MgGaN (P4/nmm)

The starting structure is that of CaGaN (P4/nmm), with Ca replaced by Mg.

We optimised the atoms and lattice with plane-wave PBEsol in VASP, keeping the symmetry. For comparison we relaxed it with the machine-learned potential SevenNet-l3i5.

Computing times, on virtual CPUs of a shared server
Method | k-points | One run
PBEsol (VASP) | 11×11×5 | 65 s on 1 CPU
SevenNet-l3i5 | n/a | under 1 s on 1 CPU
One run is the wall time to compute the 6-atom cell from scratch, at fixed geometry with those k-points, plus any analysis of its bands, orbitals and charges, which differs between methods.

The density of states is a broadened average over interpolated bands, and can be 20% or more from the value at the Fermi level itself. PBEsol: This metal's shear constants change too much with the k-mesh or smearing to give.

The crystal is tetragonal (P4/nmm). Its primitive cell in extended XYZ format, in Å:
6
Lattice="3.1672 0 0 0 3.1672 0 0 0 7.4507" pbc="T T T"
N 0 1.584 4.916
N 1.584 0 2.535
Mg 1.584 0 4.678
Mg 0 1.584 2.773
Ga 0 1.584 6.773
Ga 1.584 0 0.678

Formation energy (eV/atom): PBEsol gives −0.571, SevenNet-l3i5 gives −0.429
Volume per atom (Å³): PBEsol gives 12.46, SevenNet-l3i5 gives 13.24
Bulk modulus (GPa): PBEsol gives 112, SevenNet-l3i5 gives 72
Density of states at E_F (states/eV per atom): PBEsol gives 0.09
Highest phonon at Γ (cm⁻¹): PBEsol gives 753, SevenNet-l3i5 gives 430

It has no band gap in PBEsol, and the states at the Fermi level are mainly Ga p and N p.

At 0 K, PBEsol finds no imaginary vibration at the zone centre.